Crystal record: ZrMo4W (Amm2)

ZrMo4W was modelled from VW5 (Cmmm) by replacing V by Zr, then replacing 80% of the W by Mo in an ordered pattern.

Structure relaxed by r2SCAN in our DFT code. Relaxed separately: the hybrid HSE06 (our DFT code), PBEsol (our DFT code) and the machine-learned potential PET-OMAD-S.

Computing times, on virtual CPUs of a shared AMD EPYC server
Method | k-points | One run
r2SCAN (our DFT code) | 8×8×11 | 78 s on 1 CPU
PBEsol (our DFT code) | 8×8×11 | 53 s on 1 CPU
SCAN (VASP) | 8×8×11 | not given
HSE06 (our DFT code) | 7×7×9 | 55 s on 6 CPUs
PET-OMAD-S | n/a | under 1 s on 1 CPU
One run is the wall time to compute the 6-atom cell from scratch, at fixed geometry with those k-points, plus any analysis of its bands, orbitals and charges, which differs between methods.

HSE06 tends to make a metal's bands too wide and its moments too large, so a GGA is often nearer to measurement. The density of states is a broadened average over interpolated bands, and can be 20% or more from the value at the Fermi level itself.

The crystal is orthorhombic (Amm2). Its primitive cell in fractional coordinates:
a, b, c = 7.157, 7.157, 3.197 Å; α, β, γ = 90°, 90°, 142.81°
Zr 0.9998 0.0002 0
Mo 0.5001 0.4999 0.5
Mo 0.6683 0.3317 0
Mo 0.8268 0.1732 0.5
Mo 0.1729 0.8271 0.5
W 0.3322 0.6678 0

At 0 K, r2SCAN finds no imaginary vibration at the zone centre. Its r2SCAN energy of mixing from ZrW5 and ZrMo5 in the Cmmm structure is −17 meV/atom.

Formation energy (eV/atom): r2SCAN gives −0.002, HSE06 gives 0.018, PBEsol gives −0.020, PET-OMAD-S gives 0.000
Volume per atom (Å³): r2SCAN gives 16.50, HSE06 gives 16.29, PBEsol gives 16.14, PET-OMAD-S gives 16.13
Bulk modulus (GPa): PBEsol gives 242, PET-OMAD-S gives 220
Density of states within 0.4 eV of E_F (states/eV per atom): r2SCAN gives 0.58, HSE06 gives 0.47, PBEsol gives 0.60
Shear modulus (GPa): PBEsol gives 104, PET-OMAD-S gives 78
Debye temperature from elasticity (K): PBEsol gives 399, PET-OMAD-S gives 347

It has no band gap in r2SCAN, and the states at the Fermi level are mainly Mo d. It has none in HSE06 either.